Relaxed structures: MoVS3Se

In MoVS3Se, one Se atom in 4 was replaced by P or Sb. All runs used one cell of 24 atoms, in which the atoms and the lattice relaxed.

MoVS3Se (P3m1), spin-polarized, relaxed in PBE+D3(BJ) (VASP):
{"group": "P3m1", "cell": {"a": 3.18, "c": 11.924}, "sites": [["Mo", "1c", "2/3", "1/3", 0.258], ["S", "1a", 0, 0, 0.3865], ["S", "1c", "2/3", "1/3", 0.6244], ["S", "1c", "2/3", "1/3", 0.8706], ["Se", "1a", 0, 0, 0.1132], ["V", "1a", 0, 0, 0.7473]]}

P substituting for Se in MoVS3Se (P3m1), 1 in 4, spin-polarized, relaxed in PBE+D3(BJ) (VASP):
{"group": "P3m1", "cell": {"a": 6.357, "c": 11.738}, "sites": [["Mo", "1b", "1/3", "2/3", 0.7449], ["Mo", "3d", 0.3304, 0.1652, 0.7446], ["P", "1a", 0, 0, 0.8802], ["S", "1a", 0, 0, 0.6126], ["S", "1b", "1/3", "2/3", 0.1264], ["S", "1b", "1/3", "2/3", 0.3754], ["S", "3d", 0.002, 0.501, 0.6145], ["S", "3d", 0.3306, 0.1653, 0.1259], ["S", "3d", 0.3344, 0.1672, 0.3759], ["Se", "3d", 0.5003, 0.0006, 0.8911], ["V", "1a", 0, 0, 0.2526], ["V", "3d", 0.5003, 0.0005, 0.2506]]}

Sb substituting for Se in MoVS3Se (P3m1), 1 in 4, spin-polarized, relaxed in PBE+D3(BJ) (VASP):
{"group": "P3m1", "cell": {"a": 6.352, "c": 11.909}, "sites": [["Mo", "1b", "1/3", "2/3", 0.7395], ["Mo", "3d", 0.3307, 0.1654, 0.7387], ["S", "1a", 0, 0, 0.6109], ["S", "1b", "1/3", "2/3", 0.1285], ["S", "1b", "1/3", "2/3", 0.375], ["S", "3d", 0.3317, 0.1659, 0.1299], ["S", "3d", 0.3347, 0.1673, 0.375], ["S", "3d", 0.5006, 0.0012, 0.6108], ["Sb", "1a", 0, 0, 0.9187], ["Se", "3d", 0.0011, 0.5005, 0.8849], ["V", "1a", 0, 0, 0.2546], ["V", "3d", 0.0013, 0.5006, 0.2515]]}
